Relaxed structures: Ag2TeS2Se

One point defect at a time was put into Ag2TeS2Se: S-on-Se antisite; Ag vacancy (next to 3 S and 1 Se). The perfect cell has 48 atoms. Its lattice was held, and the atoms relaxed.

A neutral S-on-Se antisite in Ag2TeS2Se (Cc), 48-atom cell, relaxed in r2SCAN:
48
Lattice="6.9302 -5.8886 -7.233 -6.9302 -5.8886 7.233 -7.0016 5.8886 -7.2799" pbc="T T T"
Ag -1.787 -0.647 -10.88
Ag 1.492 -2.455 -10.744
S -1.295 0.394 -8.572
Se -4.972 -1.501 -8.307
S -4.781 2.683 -8.059
S -1.331 -3.217 -8.002
Ag -3.557 0.652 -7.256
Ag -0.048 -5.229 -7.232
Te -0.296 -1.267 -7.166
Ag 3.244 -3.445 -7.103
Ag -3.716 -3.436 -6.998
S -6.478 -6.284 -4.984
S -3.013 -0.398 -4.959
S 0.431 -6.28 -4.921
S -3.311 -4.418 -4.663
Se 3.73 -4.422 -4.675
Se -6.709 1.47 -4.721
S -6.488 -2.676 -4.457
S 0.424 -2.67 -4.376
Ag -1.865 -6.462 -3.65
Te -5.463 -4.621 -3.592
Ag -5.261 -0.65 -3.639
Te -8.984 1.274 -3.576
Te -2.014 1.277 -3.563
Ag 1.539 -8.316 -3.486
Te 1.453 -4.622 -3.531
Ag -8.909 -2.458 -3.536
Ag -2.032 -2.539 -3.538
S -1.264 -5.486 -1.327
S -11.684 0.42 -1.344
S -4.75 0.394 -1.337
Se -4.953 -7.37 -1.078
Se -8.409 -1.471 -1.105
Se -1.469 -1.482 -1.117
S -1.276 -9.115 -0.802
S -4.737 -3.227 -0.813
Ag -0.024 -11.139 -0.011
Ag -3.505 -5.247 0.018
Te -10.681 -1.259 0.034
Te -3.729 -1.271 0.048
Te -0.265 -7.162 0.064
Ag -7.151 -3.448 0.104
Ag -0.2 -3.425 0.132
S -2.997 -6.286 2.321
Se -6.662 -4.407 2.548
S -9.957 -2.661 2.792
S -2.981 -2.66 2.827
Ag -5.251 -6.541 3.65

A neutral S-on-Se antisite in Ag2TeS2Se (Cc), 48-atom cell, relaxed in PBEsol:
48
Lattice="6.7253 -5.7925 -6.6799 -6.7253 -5.7925 6.6799 -7.0837 5.7925 -7.0003" pbc="T T T"
S 0.215 -0.481 -11.529
Ag -2.054 -0.691 -10.282
Ag 1.305 -2.499 -10.139
S -1.436 0.478 -8.13
Se -5.065 -1.414 -7.94
S -4.872 2.684 -7.736
S -1.456 -3.116 -7.62
Ag -3.724 0.692 -6.898
Ag -0.241 -5.089 -6.82
Ag -3.794 -3.317 -6.697
Ag 3.113 -3.306 -6.676
Te -0.471 -1.17 -6.633
S -3.064 -0.482 -4.757
S 0.345 -6.267 -4.655
Se -6.725 1.379 -4.596
S -3.365 -4.415 -4.464
Se 3.623 -4.418 -4.354
S -6.498 -2.681 -4.38
S 0.345 -2.677 -4.157
Ag -8.873 -2.501 -3.553
Ag -1.977 -6.389 -3.479
Ag -5.343 -0.696 -3.532
Te -5.534 -4.622 -3.365
Ag -2.065 -2.602 -3.401
Te -9.014 1.178 -3.418
Ag 1.488 -8.254 -3.299
Te -2.095 1.185 -3.276
Te 1.334 -4.625 -3.175
S -11.596 0.501 -1.526
S -4.715 0.48 -1.386
S -1.26 -5.301 -1.299
Se -8.335 -1.376 -1.232
Se -4.909 -7.179 -1.13
Se -1.457 -1.386 -1.109
S -4.678 -3.124 -0.916
S -1.246 -8.917 -0.834
Ag -7.048 -3.309 -0.093
Te -10.621 -1.165 -0.059
Ag -0.082 -10.905 0.004
Ag -3.531 -5.107 -0.042
Ag -0.167 -3.282 0.086
Te -3.726 -1.169 0.091
Te -0.29 -6.967 0.178
S -2.913 -6.274 2.108
Se -6.527 -4.403 2.249
S -9.777 -2.655 2.384
S -2.872 -2.668 2.55
Ag -5.193 -6.493 3.346

A neutral Ag vacancy (next to 3 S and 1 Se) in Ag2TeS2Se (Cc), 48-atom cell, relaxed in r2SCAN:
47
Lattice="6.9302 -5.8886 -7.233 -6.9302 -5.8886 7.233 -7.0016 5.8886 -7.2799" pbc="T T T"
S 0.404 -0.405 -12.19
Ag -1.836 -0.679 -10.854
Ag 1.498 -2.462 -10.763
S -1.325 0.412 -8.599
Se -4.98 -1.414 -8.382
S -1.319 -3.214 -8.029
S -4.695 2.611 -8.032
Ag -0.05 -5.189 -7.169
Ag -3.756 -3.389 -7.169
Te -0.338 -1.211 -7.21
Ag -7.085 2.46 -7.188
Ag 3.242 -3.442 -7.091
S -3.005 -0.408 -4.962
S 0.478 -6.283 -4.911
Se -3.239 -4.422 -4.735
Se 3.743 -4.418 -4.659
Se -6.7 1.453 -4.724
S -6.502 -2.664 -4.39
S 0.451 -2.667 -4.401
Ag -5.195 -0.643 -3.652
Ag -1.764 -6.515 -3.612
Te -5.495 -4.638 -3.558
Ag -1.99 -2.373 -3.584
Te -8.974 1.26 -3.574
Te -2.022 1.252 -3.587
Te 1.469 -4.604 -3.497
Ag -8.915 -2.474 -3.484
Ag 1.49 -8.423 -3.412
S -11.728 0.435 -1.371
S -1.271 -5.482 -1.295
S -4.759 0.384 -1.296
Se -4.956 -7.386 -1.08
Se -1.463 -1.502 -1.063
Se -8.433 -1.403 -1.088
S -1.279 -9.122 -0.77
S -4.754 -3.254 -0.767
Ag -0.022 -11.159 -0.012
Ag -3.514 -5.297 0.011
Ag -7.224 -3.458 0.014
Te -10.749 -1.291 0.017
Te -0.22 -7.168 0.06
Te -3.734 -1.295 0.08
S -2.991 -6.313 2.333
Se -6.675 -4.404 2.491
S -3.01 -2.686 2.843
S -9.95 -2.642 2.824
Ag -5.261 -6.514 3.62

A neutral Ag vacancy (next to 3 S and 1 Se) in Ag2TeS2Se (Cc), 48-atom cell, relaxed in PBEsol:
47
Lattice="6.7253 -5.7925 -6.6799 -6.7253 -5.7925 6.6799 -7.0837 5.7925 -7.0003" pbc="T T T"
S 0.155 -0.501 -11.501
Ag -2.135 -0.747 -10.227
Ag 1.285 -2.502 -10.143
S -1.421 0.523 -8.191
Se -5.056 -1.3 -8.018
S -1.443 -3.09 -7.656
S -4.8 2.605 -7.704
Ag -3.835 -3.246 -6.852
Ag -0.261 -5.012 -6.711
Ag 3.112 -3.323 -6.665
Te -0.507 -1.091 -6.684
S -3.058 -0.529 -4.772
S 0.39 -6.274 -4.64
Se -6.719 1.354 -4.591
Se -3.281 -4.433 -4.547
Se 3.644 -4.419 -4.333
S -6.501 -2.685 -4.341
S 0.377 -2.681 -4.206
Ag -8.865 -2.527 -3.489
Ag -5.282 -0.697 -3.544
Ag -1.885 -6.478 -3.426
Ag -2.011 -2.448 -3.433
Te -9.011 1.159 -3.414
Te -5.561 -4.655 -3.336
Te -2.121 1.146 -3.334
Ag 1.435 -8.344 -3.214
Te 1.352 -4.595 -3.133
S -11.644 0.528 -1.558
S -1.268 -5.293 -1.276
S -4.746 0.472 -1.339
Se -8.357 -1.296 -1.215
Se -4.898 -7.191 -1.127
Se -1.447 -1.4 -1.039
S -4.684 -3.145 -0.885
S -1.25 -8.918 -0.84
Ag -7.093 -3.267 -0.149
Te -10.696 -1.194 -0.094
Ag -0.084 -10.905 0.012
Ag -3.531 -5.137 -0.023
Ag -0.077 -3.288 0.069
Te -3.737 -1.187 0.127
Te -0.245 -6.976 0.157
S -2.906 -6.312 2.127
Se -6.541 -4.395 2.194
S -9.792 -2.649 2.399
S -2.915 -2.704 2.553
Ag -5.205 -6.477 3.308
